Tetragonal Nb4Ru from first principles

Nb4Ru was derived from Zr4Ru (I4/m) by replacing Zr by Nb.

Method
We optimised the atoms and lattice with plane-wave r2SCAN, keeping the symmetry. For comparison we relaxed it with the hybrid HSE06, PBEsol and the machine-learned potential PET-MAD-S 1.6.

Computing times, on virtual CPUs of a shared Intel Xeon server
Method | k-points | One run
r2SCAN | 12×12×12 | 2 min on 1 CPU
PBEsol | 12×12×12 | 1.7 min on 1 CPU
r2SCAN+SOC | 12×12×12 | 2.6 min on 2 CPUs
HSE06 | 10×10×10 | 55 s on 8 CPUs
PET-MAD-S 1.6 | n/a | under 1 s on 1 CPU
One run is the wall time to compute the 5-atom cell from scratch, at fixed geometry with those k-points, plus any analysis of its bands, orbitals and charges, which differs between methods.

HSE06 tends to make a metal's bands too wide and its moments too large, so a GGA is often nearer to measurement. The density of states is a broadened average over interpolated bands, and can be 20% or more from the value at the Fermi level itself.

Structure
The crystal is tetragonal (I4/m). Its primitive cell in extended XYZ format, in Å:
5
Lattice="-3.622 3.622 1.6214 3.622 -3.622 1.6214 3.622 3.622 -1.6214" pbc="T T T"
Nb 2.9 1.478 0
Nb 0.722 2.144 1.621
Nb 1.478 4.344 0
Nb 2.144 -0.722 1.621
Ru 0 0 0

Stability
At 0 K, r2SCAN finds no imaginary vibration at the zone centre.

Properties
Property | r2SCAN | HSE06 | PBEsol | PET-MAD-S 1.6
Formation energy (eV/atom) | −0.204 | −0.262 | −0.171 | −0.154
Volume per atom (Å³) | 17.02 | 16.80 | 16.60 | 17.15
Bulk modulus (GPa) | n/a | n/a | 212 | 143
Density of states at E_F (states/eV per atom) | 0.64 | 0.50 | 0.66 | n/a
Shear modulus (GPa) | n/a | n/a | 76 | 56
Debye temperature from elasticity (K) | n/a | n/a | 371 | 320
Highest phonon at Γ (cm⁻¹) | 254 | n/a | 258 | 222

It has no band gap in r2SCAN, and the states at the Fermi level are mainly Nb d. It has none in HSE06 either.